V2W3C2N3 (Pm)

V2W3C2N3 was derived from Nb2W3C2N3 (Pm; itself made from WN by substitution) by replacing Nb by V.

The geometry is from LDA (Quantum ESPRESSO, 50 Ry cutoff) under symmetry constraints. Values from the machine-learned potential SevenNet-l3i5 follow a separate relaxation.

Computing times, on virtual CPUs of a shared server
Method | k-points | One run
LDA (Quantum ESPRESSO) | 6×11×4 | 3.3 min on 8 CPUs
SevenNet-l3i5 | n/a | 1.4 s on 1 CPU
One run is the wall time to compute the 10-atom cell from scratch, at fixed geometry with those k-points, plus any analysis of its bands, orbitals and charges, which differs between methods.

The density of states is a broadened average over interpolated bands, and can be 20% or more from the value at the Fermi level itself. The formation energy's elemental references include diamond-cubic C.

Monoclinic, Pm (No. 6), with a = 4.859 Å, b = 2.737 Å, c = 7.436 Å, β = 109.0°
C 1a (0.325, 0, 0.998), 1a (0.539, 0, 0.407)
N 1a (0.936, 0, 0.194), 1a (0.126, 0, 0.601), 1a (0.740, 0, 0.800)
V 1b (0.997, 1/2, 0.996), 1b (0.801, 1/2, 0.605)
W 1b (0.200, 1/2, 0.400), 1b (0.403, 1/2, 0.799), 1b (0.600, 1/2, 0.200)

At 0 K, SevenNet-l3i5 finds no imaginary vibration in a supercell of 80 atoms.

Formation energy (eV/atom): LDA gives −0.843, SevenNet-l3i5 gives −0.519
Volume per atom (Å³): LDA gives 9.35, SevenNet-l3i5 gives 9.89
Bulk modulus (GPa): SevenNet-l3i5 gives 362
Density of states at E_F (states/eV per atom): LDA gives 0.19

It has no band gap in LDA, and the states at the Fermi level are mainly V d and W d.